Relaxed structures from a DFT study of Ca on Ti's site in TiO2 (I41/amd)

They can include metastable forms and reference structures, such as a clean host or a free molecule. Learned potentials proposed many of the starting structures, and made any amorphous part.

A periodic cell (CaO48Ti23, charge -2), relaxed in r2SCAN:
72
Lattice="0 0 9.58 -7.5551 7.5551 0 -9.4438 -1.8888 4.79" pbc="T T T"
Ti -7.546 6.581 1.144
Ti -3.808 2.843 1.251
O -5.69 2.838 1.635
O -9.44 6.596 1.579
O -7.582 2.874 3.176
O -11.336 6.655 3.18
O -7.54 6.683 3.157
O -3.864 2.838 3.283
Ti -9.453 2.808 3.549
Ti -5.659 -0.938 3.596
Ti -5.686 2.817 3.627
Ti -9.429 6.625 3.56
O -9.442 0.94 3.718
O -9.428 4.808 3.903
O -5.73 0.93 4.026
O -1.931 0.972 4.01
O -13.22 4.72 4.004
O -5.715 4.727 4.006
O -9.433 -1.1 5.423
O -9.497 2.988 5.425
O -5.647 -0.948 5.586
O -13.251 2.842 5.585
O -5.658 2.829 5.605
O -9.458 6.635 5.551
Ti -9.453 4.753 5.931
Ca -9.443 0.944 5.987
Ti -5.636 0.936 6.044
Ti -1.88 0.956 5.987
Ti -13.221 4.723 5.988
Ti -5.669 4.721 5.985
O -3.755 0.946 6.425
O -15.105 4.702 6.39
O -7.563 4.729 6.366
O -11.341 4.761 6.391
O -11.487 0.97 6.549
O -7.4 0.938 6.554
O -9.453 4.645 7.946
O -1.858 0.893 7.958
O -13.219 4.716 7.972
O -5.658 4.664 7.965
O -5.572 0.928 8.072
O -9.441 0.945 8.26
Ti -7.567 4.699 8.349
Ti -11.324 0.949 8.426
Ti -7.578 0.937 8.429
Ti -3.758 0.956 8.417
Ti -15.116 4.717 8.381
Ti -11.323 4.726 8.379
O -7.542 6.519 8.691
O -7.494 -0.966 8.807
O -7.504 2.804 8.806
O -3.704 2.845 8.82
O -11.385 2.852 8.805
O -11.274 6.602 8.799
O -7.548 4.7 10.341
O -11.377 0.961 10.446
O -3.785 0.951 10.398
O -15.092 4.708 10.371
O -11.359 4.738 10.37
O -7.511 0.931 10.451
Ti -7.546 -0.951 10.779
Ti -11.343 2.844 10.776
Ti -7.566 2.825 10.779
Ti -11.33 6.613 10.778
O -9.43 -0.987 11.103
O -9.46 2.876 11.108
O -5.651 -0.959 11.186
O -13.238 2.854 11.183
O -7.533 -1.002 12.75
O -11.353 2.889 12.747
Ti -9.437 -0.936 13.126
Ti -13.227 2.825 13.174

A periodic cell (CaO48Ti23), relaxed in r2SCAN:
72
Lattice="0 0 9.58 -7.5551 7.5551 0 -9.4438 -1.8888 4.79" pbc="T T T"
Ti -3.832 2.868 1.219
Ti -7.646 6.531 1.322
O -5.735 2.987 1.576
O -9.486 6.604 1.614
O -7.619 2.906 3.112
O -3.9 2.886 3.248
O -11.385 6.62 3.162
O -7.578 6.724 3.207
Ti -5.7 -0.93 3.593
O -9.498 1.006 3.63
Ti -5.712 2.833 3.592
Ti -9.487 2.958 3.557
Ti -9.532 6.692 3.605
O -9.447 4.815 3.917
O -5.815 0.945 3.971
O -2.025 0.991 3.965
O -13.344 4.735 4.026
O -5.752 4.715 4.043
O -9.551 -1.504 4.981
O -9.453 2.927 5.445
O -5.432 -0.925 5.523
O -13.063 2.833 5.542
O -9.536 6.642 5.542
O -5.773 2.817 5.593
Ca -9.487 0.72 5.868
Ti -1.982 0.975 5.924
Ti -9.466 4.728 5.92
Ti -5.665 0.922 5.994
Ti -13.182 4.731 5.981
Ti -5.673 4.693 5.977
O -7.583 4.773 6.341
O -3.802 1.051 6.382
O -15.137 4 6.428
O -11.348 4.726 6.375
O -7.435 0.681 6.483
O -11.51 0.87 6.513
O -15.082 5.483 6.478
O -1.913 0.867 7.872
O -9.449 4.797 7.924
O -5.628 0.972 8.01
O -13.22 4.686 7.973
O -5.73 4.783 7.992
O -9.46 0.869 8.18
Ti -7.603 0.825 8.341
Ti -7.588 4.458 8.266
Ti -11.332 0.995 8.37
Ti -3.811 0.985 8.379
Ti -15.082 4.697 8.409
Ti -11.328 4.755 8.382
O -7.561 2.746 8.708
O -7.448 -0.961 8.844
O -11.326 2.869 8.765
O -3.772 2.865 8.778
O -11.333 6.634 8.772
O -7.715 4.848 10.095
O -11.409 4.752 10.341
O -11.366 0.982 10.4
O -7.547 0.964 10.438
O -3.849 0.966 10.363
O -15.085 4.705 10.352
Ti -11.356 2.848 10.749
Ti -11.378 6.639 10.743
Ti -7.531 -0.971 10.765
Ti -7.605 2.776 10.769
O -9.464 -0.971 10.983
O -9.477 2.946 11.081
O -5.673 -0.927 11.173
O -13.266 2.809 11.179
O -7.598 -1.041 12.712
O -11.372 2.953 12.72
Ti -9.496 -0.716 12.872
Ti -13.236 2.847 13.168

A periodic cell (CaO48Ti23, charge +2), relaxed in r2SCAN:
72
Lattice="0 0 9.58 -7.5551 7.5551 0 -9.4438 -1.8888 4.79" pbc="T T T"
Ti -3.873 2.866 1.232
Ti -7.658 6.443 1.222
O -9.42 6.808 1.553
O -5.741 2.818 1.652
O -11.314 6.647 3.124
O -7.632 2.833 3.171
O -7.503 6.616 3.157
O -3.897 2.803 3.309
Ti -5.63 -0.958 3.567
Ti -9.492 2.838 3.588
Ti -5.737 2.798 3.617
Ti -9.462 6.647 3.612
O -9.469 0.849 3.769
O -9.464 4.78 3.918
O -5.811 0.906 4.015
O -1.905 0.986 3.982
O -13.206 4.724 3.968
O -5.731 4.697 4.031
O -5.355 -0.976 5.517
O -9.297 2.942 5.47
O -9.52 6.634 5.537
O -5.879 2.772 5.631
O -13.434 2.879 5.596
O -8.001 -0.976 5.77
Ti -1.941 0.978 5.927
Ti -13.048 4.718 5.942
Ti -9.405 4.731 5.933
Ca -9.519 0.866 5.975
Ti -5.565 0.877 5.973
Ti -5.688 4.622 6.006
O -15.13 5.246 6.257
O -3.796 1.025 6.36
O -11.285 4.592 6.387
O -7.573 4.85 6.441
O -7.421 0.131 6.488
O -11.553 1.006 6.522
O -1.943 0.9 7.922
O -5.749 1.066 7.902
O -13.293 4.67 7.874
O -5.718 4.75 7.997
O -9.468 4.799 7.998
O -9.439 0.966 8.21
Ti -11.415 0.997 8.41
Ti -3.846 0.998 8.381
Ti -11.334 4.734 8.407
Ti -7.589 4.72 8.378
Ti -7.659 0.918 8.548
Ti -15.102 4.707 8.512
O -11.437 6.638 8.745
O -11.409 2.87 8.813
O -7.589 2.881 8.803
O -3.78 2.866 8.816
O -7.493 -0.974 8.853
O -7.58 6.794 8.972
O -3.859 0.974 10.334
O -7.575 0.931 10.429
O -11.377 0.972 10.421
O -15.069 4.683 10.393
O -7.525 4.719 10.432
O -11.331 4.763 10.364
Ti -11.331 6.656 10.725
Ti -7.46 -1.006 10.792
Ti -11.358 2.846 10.798
Ti -7.61 2.788 10.827
O -9.457 -0.976 11.04
O -9.486 2.882 11.139
O -5.633 -0.915 11.152
O -13.278 2.791 11.191
O -7.54 -1.045 12.696
O -11.376 2.853 12.773
Ti -9.478 -0.904 12.869
Ti -13.272 2.839 13.172

A periodic cell (CaO48Ti23, charge +1, atomic moments summing to 0.9 μB), relaxed in r2SCAN:
72
Lattice="0 0 9.58 -7.5551 7.5551 0 -9.4438 -1.8888 4.79" pbc="T T T"
Ti -3.888 2.837 1.222
Ti -7.535 6.447 1.241
O -5.746 2.857 1.647
O -9.393 6.836 1.568
O -11.323 6.657 3.132
O -7.629 2.845 3.162
O -7.543 6.673 3.202
O -3.916 2.835 3.324
Ti -5.636 -0.976 3.57
Ti -5.744 2.811 3.633
Ti -9.482 2.883 3.576
Ti -9.443 6.667 3.586
O -9.473 0.884 3.768
O -9.486 4.803 3.902
O -5.792 0.905 4.006
O -1.934 0.992 4.01
O -13.23 4.713 3.988
O -5.748 4.705 4.037
O -5.442 -0.995 5.543
O -9.292 2.989 5.456
O -9.499 6.645 5.545
O -13.259 2.824 5.58
O -5.859 2.783 5.629
O -8.101 -0.755 5.693
Ti -9.446 4.766 5.947
Ti -5.552 0.882 5.96
Ca -9.598 0.96 5.983
Ti -1.913 0.971 5.953
Ti -13.168 4.692 5.984
Ti -5.698 4.667 6.008
O -7.491 0.264 6.384
O -3.784 0.989 6.364
O -11.305 4.622 6.402
O -15.089 4.653 6.402
O -7.571 4.854 6.441
O -11.589 0.869 6.556
O -1.927 0.917 7.94
O -5.763 1.011 7.877
O -13.218 4.72 7.966
O -9.448 4.812 7.987
O -5.71 4.765 8.01
O -9.46 0.977 8.222
Ti -11.435 0.984 8.439
Ti -3.836 0.971 8.374
Ti -15.093 4.689 8.399
Ti -11.328 4.74 8.394
Ti -7.585 4.741 8.382
Ti -7.673 0.928 8.542
O -7.502 -0.973 8.792
O -3.821 2.841 8.795
O -11.39 2.866 8.814
O -7.571 2.882 8.787
O -11.382 6.638 8.753
O -7.544 6.815 8.986
O -3.902 0.959 10.328
O -7.554 0.929 10.408
O -11.397 0.969 10.438
O -15.073 4.684 10.375
O -7.63 4.715 10.413
O -11.288 4.762 10.377
Ti -7.434 -1.043 10.747
Ti -11.28 6.645 10.745
Ti -7.61 2.796 10.807
Ti -11.362 2.855 10.79
O -9.441 -0.959 11.055
O -5.62 -0.956 11.141
O -9.484 2.845 11.132
O -13.272 2.807 11.19
O -7.523 -1.026 12.667
O -11.372 2.856 12.768
Ti -9.435 -0.872 12.891
Ti -13.255 2.828 13.174

A periodic cell (CaO96Ti47, charge -2), relaxed in r2SCAN:
144
Lattice="0 -7.5551 9.58 0 7.5551 9.58 -11.3326 -7.5551 0" pbc="T T T"
O -3.782 -2.831 0.795
Ti -7.519 -4.725 1.257
O -5.626 -4.722 1.639
O -1.895 -0.97 1.604
O -3.741 -4.722 3.196
O -3.781 -0.923 3.187
O -0.001 -0.921 3.175
O -7.466 -4.724 3.28
Ti -9.455 -8.49 3.59
Ti -9.46 -4.718 3.635
Ti -5.648 -4.722 3.631
Ti -5.669 -0.943 3.599
Ti -1.881 -0.94 3.588
O -9.409 -6.616 4.017
O -5.617 -6.621 4.022
O -5.619 -2.823 4.02
O -1.888 -2.828 3.99
O -1.925 0.936 4.017
O -9.427 -8.495 5.581
O -9.362 -4.72 5.645
O -5.655 -4.722 5.615
O -1.881 -4.723 5.581
O -5.668 -0.944 5.595
O -1.907 -0.943 5.579
O -1.974 2.831 5.645
Ti -9.452 -10.377 5.978
Ti -9.426 -6.602 5.993
Ti -5.653 -6.615 6
Ti -9.428 -2.837 5.995
Ti -5.654 -2.828 5.999
Ti -1.885 -2.826 5.979
Ti -5.681 0.939 5.999
Ti -1.907 0.947 5.995
O -0.002 -2.783 6.328
O -7.535 -6.637 6.405
O -3.776 -6.607 6.401
O -7.536 -2.806 6.404
O -3.777 -2.835 6.399
O -3.799 0.918 6.404
O 0 0.97 6.359
O -0.002 4.695 6.359
O -9.438 -10.357 7.958
O -9.426 -6.587 7.968
O -5.657 -6.607 7.992
O -1.897 -6.641 7.957
O -9.428 -2.852 7.968
O -5.658 -2.834 7.99
O -1.899 -2.798 7.955
O -5.677 0.947 7.99
O -1.906 0.962 7.968
O -1.908 4.703 7.969
Ti -0.002 -2.849 8.345
Ti 0.001 0.952 8.34
Ti -0.004 4.714 8.34
Ti -7.567 -10.402 8.394
Ti -7.55 -6.615 8.39
Ti -3.769 -6.596 8.395
Ti -7.551 -2.834 8.389
Ti -3.77 -2.838 8.394
Ti -3.785 0.947 8.388
Ti -7.567 0.951 8.394
O 0 -4.722 8.503
O -11.326 -8.425 8.697
O 0 6.537 8.697
O -7.558 -8.502 8.796
O -3.779 -8.496 8.796
O -7.544 -4.723 8.795
O -3.759 -4.718 8.809
O -7.556 -0.946 8.797
O -3.779 -0.942 8.797
O -3.789 2.836 8.794
O 0 2.834 8.768
O -0.003 -6.772 10.225
O -0.019 -2.671 10.224
O -0.003 0.969 10.341
O -0.003 4.698 10.341
O -7.528 -10.388 10.379
O -7.556 -6.612 10.376
O -3.805 -6.61 10.379
O -7.553 -2.834 10.375
O -3.805 -2.828 10.379
O -7.532 0.94 10.379
O -3.784 0.947 10.374
Ti -0.003 -0.914 10.726
Ti 0 6.58 10.727
Ti -7.559 -8.506 10.782
Ti -3.778 -8.493 10.783
Ti -7.571 -4.725 10.786
Ti -3.816 -4.718 10.836
Ca -0.001 -4.722 10.784
Ti -7.557 -0.944 10.783
Ti -3.778 -0.944 10.783
Ti -3.764 2.836 10.786
Ti -0.002 2.833 10.751
O -9.443 -8.479 11.183
O -5.668 -8.499 11.193
O -9.454 -4.721 11.178
O -5.71 -4.721 11.219
O -9.441 -0.97 11.185
O -5.668 -0.943 11.195
O -1.896 -0.914 11.186
O -1.882 2.833 11.178
O -9.277 -12.272 11.338
O -2.058 -4.721 11.338
O -7.556 -8.518 12.767
O -7.594 -4.721 12.776
O -3.781 -0.964 12.768
O -0.002 -0.967 12.756
O -7.555 -0.925 12.768
O -0.002 2.833 12.758
O -3.869 -4.723 12.861
O -0.001 -4.722 13.065
Ti -9.456 -8.504 13.169
Ti -9.458 -4.719 13.177
Ti -5.689 -4.72 13.211
Ti -1.881 -4.725 13.215
Ti -1.882 -0.953 13.169
Ti -5.668 -0.944 13.181
Ti -1.878 2.831 13.177
O -9.409 -10.38 13.598
O -9.448 -6.616 13.57
O -5.718 -6.62 13.6
O -9.448 -2.825 13.572
O -5.716 -2.823 13.601
O -1.926 -2.828 13.598
O -1.888 0.937 13.572
O -9.43 -8.5 15.16
O -9.455 -4.721 15.16
O -5.681 -4.722 15.195
O -5.668 -0.944 15.176
O -1.909 -0.948 15.161
Ti -9.451 -6.618 15.559
Ti -5.682 -2.829 15.58
Ti -1.909 -2.841 15.573
Ti -1.884 0.933 15.558
O -0.002 0.893 15.908
O -7.559 -6.609 15.979
O -7.56 -2.837 15.98
O -3.8 -2.808 15.984
O -9.438 -6.642 17.537
O -5.678 -2.835 17.571
Ti -0.003 0.957 17.925
Ti -3.786 -2.828 17.969
O -7.575 -4.725 18.389

A periodic cell (CaO96Ti47), relaxed in r2SCAN:
144
Lattice="0 -7.5551 9.58 0 7.5551 9.58 -11.3326 -7.5551 0" pbc="T T T"
O -3.759 -2.814 0.779
Ti -7.494 -4.726 1.237
Ti -0.078 -1.097 1.348
O -5.601 -4.671 1.629
O -9.263 -4.884 1.735
O -1.91 -0.991 1.665
O -11.33 -8.432 3.238
O -3.724 -4.701 3.179
O -3.794 -0.897 3.198
O -7.457 -4.65 3.256
Ti -9.445 -4.712 3.615
Ti -5.644 -4.693 3.618
Ti -9.388 -8.47 3.656
Ti -1.942 -0.916 3.663
O -5.628 -6.6 4.009
O -5.591 -2.804 4.025
O -1.866 -2.811 4
O -1.931 0.959 4.036
O -9.351 -6.573 4.094
O -9.419 -8.487 5.585
O -5.692 -4.7 5.603
O -1.888 -4.718 5.552
O -5.673 -0.93 5.595
O -1.935 -0.938 5.611
O -9.411 -4.685 5.682
O -1.925 2.857 5.652
Ti -9.468 -10.387 5.991
Ti -9.426 -6.564 6.011
Ti -5.695 -6.586 5.978
Ti -9.423 -2.808 5.977
Ti -5.659 -2.816 6.002
Ti -1.887 -2.832 5.996
Ti -1.916 0.985 6.002
O -0.011 4.739 6.335
O -7.556 -6.608 6.418
O -3.818 -6.575 6.354
O -3.785 -2.851 6.408
O -7.559 -2.798 6.419
O -0.012 -2.794 6.362
O -0.003 0.928 6.384
O -3.786 0.954 6.404
O -1.915 -6.691 7.847
O -9.456 -10.344 7.981
O -9.444 -6.665 8.004
O -5.667 -6.574 7.987
O -5.674 -2.817 7.99
O -1.897 -2.821 7.975
O -9.502 -2.698 7.996
O -5.674 0.95 7.972
O -1.899 0.931 7.985
O -1.869 4.854 7.959
Ti -0.001 0.834 8.329
Ti -0.015 4.469 8.264
Ti -7.574 -10.401 8.39
Ti -7.556 -6.609 8.404
Ti -3.783 -6.601 8.368
Ti -7.557 -2.816 8.397
Ti -3.78 -2.847 8.396
Ti -0.006 -2.838 8.396
Ti -7.555 0.967 8.371
Ti -3.785 0.952 8.395
O -0.013 -4.752 8.486
O -11.322 -4.803 8.704
O -7.533 -8.5 8.791
O -3.819 -8.489 8.783
O -7.648 -4.704 8.77
O -3.741 -4.728 8.793
O -0.038 -0.955 8.764
O -7.64 -0.924 8.827
O -3.784 -0.943 8.793
O -3.738 2.848 8.776
O -0.086 -7.321 9.698
O -0.117 4.779 10.146
O -11.307 -10.394 10.297
O -7.353 -2.835 10.342
O -7.303 0.974 10.322
O -7.533 -10.395 10.369
O -11.306 -6.612 10.363
O -7.566 -6.602 10.374
O -3.76 -6.622 10.351
O -3.81 -2.84 10.378
O -3.774 0.954 10.372
Ca -11.306 -12.661 10.715
Ti -11.322 -8.606 10.769
Ti -7.549 -8.506 10.76
Ti -3.809 -8.49 10.775
Ti -11.324 -4.807 10.773
Ti -7.538 -4.695 10.765
Ti -3.79 -4.728 10.818
Ti -7.486 -0.906 10.783
Ti -3.767 -0.947 10.762
Ti -3.757 2.85 10.77
O -9.452 -4.585 11.134
O -1.858 2.873 11.15
O -9.434 -8.515 11.158
O -5.664 -8.496 11.187
O -5.68 -4.796 11.204
O -9.427 -1.61 11.218
O -1.888 -0.958 11.152
O -5.658 -0.931 11.193
O -2.01 -4.781 11.303
O -9.407 -0.141 11.297
O -11.328 -8.529 12.745
O -11.318 -4.724 12.716
O -7.582 -4.676 12.741
O -7.55 -8.523 12.753
O -3.839 -4.685 12.839
O -3.775 -0.961 12.751
O -7.532 -0.943 12.782
O -11.309 -12.319 12.996
Ti -9.434 -8.501 13.142
Ti -1.888 -0.942 13.133
Ti -5.68 -8.486 13.192
Ti -9.424 -4.682 13.158
Ti -5.654 -4.711 13.185
Ti -1.84 -4.703 13.179
Ti -5.645 -0.94 13.205
Ti -1.882 2.865 13.157
O -9.413 -6.599 13.508
O -1.894 0.951 13.501
O -9.42 -10.381 13.589
O -5.711 -6.604 13.589
O -9.466 -2.825 13.614
O -5.695 -2.818 13.597
O -1.896 -2.826 13.571
O -9.402 -8.483 15.114
O -9.455 -4.721 15.144
O -1.96 -0.936 15.106
O -5.667 -4.71 15.176
O -5.677 -0.933 15.176
Ti -9.385 -6.617 15.479
Ti -1.931 -2.814 15.54
Ti -1.973 0.935 15.469
Ti -5.658 -6.593 15.56
Ti -5.694 -2.831 15.575
O -0.011 0.883 15.753
O -7.536 -6.58 15.946
O -7.566 -2.841 15.985
O -3.795 -2.819 15.983
O -9.452 -6.689 17.454
O -5.677 -2.858 17.57
Ti -0.013 1.094 17.627
Ti -3.789 -2.813 17.959
O -7.651 -4.723 18.36

A periodic cell (CaO96Ti47, charge +2), relaxed in r2SCAN:
144
Lattice="0 -7.5551 9.58 0 7.5551 9.58 -11.3326 -7.5551 0" pbc="T T T"
O -3.71 -2.811 0.803
O -9.851 -6.634 0.975
Ti -7.397 -4.768 1.169
O -5.628 -4.656 1.582
O -1.877 -0.785 1.591
O -9.262 -5.548 1.702
O -7.604 -4.613 3.099
O -11.268 -8.468 3.166
O -3.798 -4.717 3.183
O -3.767 -0.924 3.177
Ti -5.71 -4.692 3.602
Ti -1.91 -0.904 3.636
Ti -9.423 -8.472 3.751
Ti -9.515 -4.741 3.799
O -5.757 -6.6 3.974
O -5.654 -2.823 4.006
O -1.876 -2.803 3.966
O -1.887 0.962 4.034
O -9.359 -6.617 4.14
O -9.432 -8.512 5.635
O -5.72 -4.711 5.561
O -1.927 -4.708 5.553
O -5.654 -0.944 5.574
O -1.884 -0.934 5.579
O -9.45 -4.702 5.687
O -1.92 2.859 5.656
Ti -5.6 0.953 5.942
Ti -9.456 -10.439 5.995
Ti -5.713 -6.596 5.975
Ti -9.434 -2.766 6.015
Ti -5.659 -2.816 5.997
Ti -1.893 -2.828 5.974
Ti -1.884 0.981 6.007
Ti -9.432 -6.612 6.095
O -0.008 -2.833 6.334
O -11.327 -6.606 6.41
O -7.563 -6.619 6.438
O -3.829 -6.579 6.359
O -7.565 -2.818 6.412
O -3.788 -2.835 6.389
O -3.756 0.923 6.386
O -0.011 4.779 6.433
O -9.459 -10.371 7.946
O -1.915 -6.655 7.896
O -5.644 0.971 7.929
O -9.441 -6.596 8.044
O -5.672 -6.592 7.971
O -5.669 -2.842 7.988
O -1.891 -2.845 7.952
O -9.465 -2.741 8.002
O -1.899 0.991 7.991
O -1.886 4.813 8.011
Ti -0.011 -2.846 8.343
Ti -7.513 0.934 8.317
Ti -7.58 -10.407 8.385
Ti -7.532 -6.613 8.439
Ti -3.791 -6.597 8.377
Ti -7.562 -2.835 8.385
Ti -3.778 -2.846 8.384
Ti -0.023 0.938 8.373
Ti -3.781 0.951 8.399
Ti -0.011 4.727 8.367
O -11.316 -12.384 8.55
O -7.526 -0.945 8.749
O -0.04 -0.916 8.712
O -7.547 -8.515 8.807
O -3.816 -8.486 8.793
O -7.562 -4.711 8.807
O -3.759 -4.726 8.795
O -3.763 -0.942 8.787
O -3.768 2.848 8.795
O -0.011 2.896 8.794
O -0.02 6.813 8.982
O -11.234 -10.317 10.247
O -7.227 0.923 10.275
O -0.026 0.94 10.349
O -7.686 -10.441 10.375
O -7.522 -6.615 10.399
O -3.882 -6.608 10.362
O -11.289 -2.844 10.441
O -7.696 -2.792 10.38
O -3.75 -2.839 10.363
O -3.792 0.945 10.376
Ti -11.319 -8.544 10.734
Ti -7.375 -0.929 10.722
Ti -7.575 -8.53 10.774
Ti -3.831 -8.482 10.771
Ti -11.324 -4.817 10.797
Ca -0.026 -4.82 10.763
Ti -7.571 -4.709 10.788
Ti -3.821 -4.723 10.807
Ti -3.712 -0.958 10.761
Ti -3.721 2.845 10.768
Ti -0.114 6.428 10.814
O -9.46 -0.401 11.049
O -5.679 -8.573 11.178
O -9.447 -8.458 11.172
O -9.464 -4.753 11.17
O -5.712 -4.645 11.201
O -5.62 -1.044 11.179
O -1.876 -0.97 11.175
O -1.883 2.843 11.177
O -2.048 -4.837 11.32
O -7.62 -0.963 12.664
O -0.003 -0.968 12.748
O -7.559 -8.53 12.758
O -7.596 -4.698 12.768
O -3.79 -0.931 12.769
O -0.017 2.822 12.761
O -3.853 -4.68 12.854
O -11.294 -12.275 13.001
Ti -9.456 -8.508 13.15
Ti -5.685 -8.497 13.174
Ti -9.463 -4.713 13.157
Ti -5.702 -4.693 13.189
Ti -1.937 -4.699 13.208
Ti -5.659 -0.943 13.191
Ti -1.878 -0.945 13.172
Ti -1.919 2.86 13.174
O -9.423 -6.613 13.522
O -1.918 0.949 13.535
O -9.433 -10.386 13.608
O -5.692 -6.608 13.555
O -9.46 -2.814 13.566
O -5.74 -2.806 13.601
O -1.903 -2.824 13.6
O -9.432 -8.487 15.14
O -9.436 -4.728 15.14
O -1.925 -0.932 15.144
O -5.645 -4.706 15.168
O -5.681 -0.929 15.153
Ti -9.331 -6.612 15.487
Ti -1.998 0.949 15.495
Ti -5.686 -2.832 15.584
Ti -1.921 -2.815 15.588
O -0.011 0.936 15.787
O -7.501 -6.597 15.901
O -7.56 -2.845 15.978
O -3.792 -2.8 16.001
O -9.406 -6.695 17.424
Ti -11.319 -6.574 17.603
O -5.688 -2.856 17.586
Ti -3.796 -2.814 17.978
O -7.643 -4.747 18.347

A periodic cell (CaO48Ti23, charge +2), relaxed in HSE06:
72
Lattice="0 0 9.58 -7.5551 7.5551 0 -9.4438 -1.8888 4.79" pbc="T T T"
Ti -3.869 2.867 1.232
Ti -7.671 6.418 1.211
O -9.423 6.77 1.558
O -5.735 2.821 1.665
O -7.495 6.602 3.139
O -11.313 6.653 3.111
O -7.636 2.824 3.165
O -3.905 2.81 3.302
Ti -5.625 -0.956 3.569
Ti -5.729 2.796 3.628
Ti -9.494 2.853 3.576
Ti -9.465 6.645 3.602
O -9.472 0.845 3.79
O -9.464 4.793 3.92
O -5.789 0.905 4.024
O -1.903 0.989 3.991
O -13.202 4.726 3.977
O -5.73 4.692 4.058
O -9.341 2.961 5.446
O -5.364 -0.977 5.501
O -9.495 6.638 5.517
O -5.843 2.773 5.626
O -13.401 2.879 5.585
O -8.013 -0.95 5.795
Ti -1.932 0.979 5.93
Ti -13.044 4.722 5.946
Ti -9.405 4.734 5.923
Ca -9.522 0.909 5.983
Ti -5.549 0.866 5.98
Ti -5.679 4.613 6.012
O -15.155 5.327 6.253
O -3.789 0.999 6.361
O -11.293 4.626 6.39
O -7.432 0.123 6.477
O -11.556 0.99 6.541
O -7.579 4.802 6.453
O -1.947 0.921 7.906
O -5.732 1.047 7.891
O -13.312 4.673 7.864
O -5.72 4.749 7.995
O -9.47 4.78 7.988
O -9.427 0.966 8.204
Ti -11.433 0.994 8.417
Ti -3.842 1 8.385
Ti -11.331 4.733 8.406
Ti -7.592 4.688 8.379
Ti -15.112 4.709 8.527
Ti -7.672 0.901 8.55
O -11.404 2.865 8.815
O -7.582 2.875 8.81
O -3.791 2.868 8.826
O -11.417 6.635 8.755
O -7.51 -0.977 8.876
O -7.595 6.816 8.991
O -3.844 0.972 10.322
O -11.338 4.76 10.341
O -7.568 0.933 10.414
O -11.392 0.973 10.408
O -15.084 4.684 10.387
O -7.532 4.704 10.42
Ti -11.335 6.653 10.719
Ti -7.454 -1.01 10.803
Ti -11.358 2.841 10.793
Ti -7.604 2.78 10.833
O -9.459 -0.96 11.062
O -9.487 2.874 11.142
O -5.629 -0.924 11.152
O -13.278 2.804 11.207
O -7.527 -1.032 12.684
O -11.372 2.848 12.753
Ti -9.476 -0.885 12.868
Ti -13.274 2.844 13.174

A periodic cell (CaO48Ti23), relaxed in HSE06:
72
Lattice="0 0 9.58 -7.5551 7.5551 0 -9.4438 -1.8888 4.79" pbc="T T T"
Ti -3.829 2.864 1.221
Ti -7.659 6.529 1.313
O -5.738 2.952 1.586
O -9.494 6.607 1.62
O -7.625 2.904 3.106
O -3.91 2.875 3.234
O -11.384 6.641 3.153
O -7.581 6.711 3.184
Ti -5.692 -0.922 3.596
Ti -5.699 2.834 3.595
Ti -9.493 2.975 3.55
Ti -9.53 6.697 3.598
O -9.489 1.01 3.66
O -9.462 4.825 3.918
O -5.804 0.946 3.984
O -2.003 0.994 3.979
O -13.331 4.734 4.034
O -5.743 4.715 4.052
O -9.542 -1.517 4.972
O -9.473 2.946 5.422
O -5.464 -0.921 5.512
O -13.089 2.83 5.531
O -9.517 6.645 5.53
O -5.746 2.818 5.582
Ca -9.485 0.747 5.884
Ti -1.981 0.974 5.933
Ti -9.466 4.728 5.915
Ti -5.661 0.928 5.995
Ti -13.175 4.73 5.978
Ti -5.67 4.69 5.973
O -7.587 4.744 6.349
O -3.798 1.022 6.384
O -15.139 4.027 6.445
O -11.356 4.736 6.379
O -7.43 0.737 6.498
O -11.514 0.887 6.53
O -15.076 5.46 6.489
O -1.908 0.901 7.862
O -9.455 4.761 7.907
O -5.611 0.958 8.005
O -13.222 4.692 7.966
O -5.734 4.766 7.977
O -9.458 0.879 8.172
Ti -7.611 0.821 8.34
Ti -7.59 4.427 8.264
Ti -11.32 0.993 8.376
Ti -3.814 0.984 8.381
Ti -15.085 4.698 8.405
Ti -11.333 4.75 8.381
O -7.557 2.736 8.725
O -7.468 -0.954 8.85
O -11.337 2.863 8.776
O -3.776 2.863 8.788
O -11.315 6.626 8.782
O -7.705 4.865 10.073
O -3.838 0.962 10.349
O -15.103 4.706 10.338
O -11.405 4.751 10.326
O -11.383 0.985 10.39
O -7.55 0.961 10.432
Ti -11.382 6.636 10.739
Ti -7.526 -0.982 10.768
Ti -7.605 2.75 10.785
Ti -11.36 2.845 10.751
O -9.458 -0.958 11.013
O -9.481 2.937 11.088
O -5.673 -0.935 11.173
O -13.271 2.827 11.189
O -7.586 -1.017 12.697
O -11.376 2.936 12.71
Ti -9.49 -0.692 12.88
Ti -13.241 2.843 13.17
